Relaxed structures: Sn2GeSiO8

In Sn2GeSiO8, a fraction x of the Sn atoms was replaced by Hf. Every composition used one cell of 12 atoms with 2 of these sites, and the atoms and the lattice relaxed.

Sn2GeSiO8 (C2/m), relaxed in RPBE (VASP):
{"group": "C2/m", "cell": {"a": 9.255, "b": 6.091, "c": 4.65, "beta": 91.14}, "sites": [["Ge", "2a", 0, 0, 0], ["O", "4i", 0.1409, 0, 0.3022], ["O", "4i", 0.1449, 0.5, 0.2784], ["O", "8j", 0.09, 0.2645, 0.8221], ["Si", "2b", 0, 0.5, 0], ["Sn", "4f", 0.25, 0.25, 0.5]]}

Sn2GeSiO8 (C2/m), relaxed in PBEsol (SIESTA):
{"group": "C2/m", "cell": {"a": 9.071, "b": 6.098, "c": 4.594, "beta": 91.21}, "sites": [["Ge", "2a", 0, 0, 0], ["O", "4i", 0.1356, 0, 0.3098], ["O", "4i", 0.1423, 0.5, 0.2818], ["O", "8j", 0.0928, 0.2646, 0.8272], ["Si", "2b", 0, 0.5, 0], ["Sn", "4f", 0.25, 0.25, 0.5]]}

HfSnGeSiO8 (P-1), relaxed in RPBE (VASP):
{"group": "P-1", "cell": {"a": 4.664, "b": 5.552, "c": 5.553, "alpha": 66.44, "beta": 89.15, "gamma": 89.26}, "sites": [["Ge", "1a", 0, 0, 0], ["Hf", "1e", 0.5, 0.5, 0], ["O", "2i", 0.1781, 0.3566, 0.8236], ["O", "2i", 0.1813, 0.8284, 0.3542], ["O", "2i", 0.277, 0.3595, 0.3535], ["O", "2i", 0.2984, 0.8575, 0.8611], ["Si", "1g", 0, 0.5, 0.5], ["Sn", "1f", 0.5, 0, 0.5]]}

HfSnGeSiO8 (P-1), relaxed in r2SCAN (VASP):
{"group": "P-1", "cell": {"a": 4.568, "b": 5.449, "c": 5.454, "alpha": 66.67, "beta": 89.09, "gamma": 89.23}, "sites": [["Ge", "1a", 0, 0, 0], ["Hf", "1e", 0.5, 0.5, 0], ["O", "2i", 0.1778, 0.3547, 0.8258], ["O", "2i", 0.1825, 0.8302, 0.353], ["O", "2i", 0.2762, 0.3592, 0.3559], ["O", "2i", 0.2951, 0.8592, 0.8607], ["Si", "1g", 0, 0.5, 0.5], ["Sn", "1f", 0.5, 0, 0.5]]}

HfSnGeSiO8 (P-1), relaxed in PBEsol (SIESTA):
{"group": "P-1", "cell": {"a": 4.603, "b": 5.476, "c": 5.478, "alpha": 67.18, "beta": 89.14, "gamma": 89.29}, "sites": [["Ge", "1a", 0, 0, 0], ["Hf", "1e", 0.5, 0.5, 0], ["O", "2i", 0.1771, 0.8304, 0.3562], ["O", "2i", 0.1782, 0.3581, 0.8244], ["O", "2i", 0.2781, 0.3623, 0.3527], ["O", "2i", 0.3017, 0.8582, 0.8656], ["Si", "1g", 0, 0.5, 0.5], ["Sn", "1f", 0.5, 0, 0.5]]}

Hf2GeSiO8 (C2/m), relaxed in RPBE (VASP):
{"group": "C2/m", "cell": {"a": 9.319, "b": 6.08, "c": 4.677, "beta": 91.24}, "sites": [["Ge", "2a", 0, 0, 0], ["Hf", "4f", 0.25, 0.25, 0.5], ["O", "4i", 0.1416, 0, 0.2982], ["O", "4i", 0.144, 0.5, 0.2791], ["O", "8j", 0.091, 0.2654, 0.8194], ["Si", "2b", 0, 0.5, 0]]}

Hf2GeSiO8 (C2/m), relaxed in PBEsol (SIESTA):
{"group": "C2/m", "cell": {"a": 9.162, "b": 6.026, "c": 4.608, "beta": 91.24}, "sites": [["Ge", "2a", 0, 0, 0], ["Hf", "4f", 0.25, 0.25, 0.5], ["O", "4i", 0.1403, 0, 0.3001], ["O", "4i", 0.1437, 0.5, 0.2801], ["O", "8j", 0.0922, 0.2656, 0.8196], ["Si", "2b", 0, 0.5, 0]]}
